Relaxed structures: CrTaTe4

In a sheet of CrTaTe4, every Te atom was replaced by S or Se. Each began in the structure of CrTaTe4, and the atoms and the in-plane lattice relaxed within its symmetry.

A sheet of CrTaTe4, spin-polarized, relaxed in PBEsol (VASP):
6
Lattice="3.6415 0 0 0 6.2842 0 0 0 16.7138" pbc="T T F"
Te 0 3.742 6.527
Te 1.821 0.489 6.781
Ta 1.821 2.804 8.376
Cr 0 5.645 8.39
Te 0 1.51 10.051
Te 1.821 4.817 10.184

A sheet of CrTaS4, spin-polarized, not the ground state, relaxed in PBEsol (VASP):
6
Lattice="3.3467 0 0 0 5.6434 0 0 0 16.1798" pbc="T T F"
S 0 3.363 6.63
S 1.673 0.418 6.691
Ta 1.673 2.375 8.113
Cr 0 5.196 8.113
S 1.673 4.331 9.535
S 0 1.386 9.597

A sheet of CrTaSe4, spin-polarized, relaxed in PBEsol (VASP):
6
Lattice="3.4431 0 0 0 5.8487 0 0 0 16.3666" pbc="T T F"
Se 0 3.495 6.598
Se 1.722 0.436 6.657
Ta 1.722 2.461 8.208
Cr 0 5.385 8.208
Se 0 1.427 9.818
Se 1.722 4.486 9.76
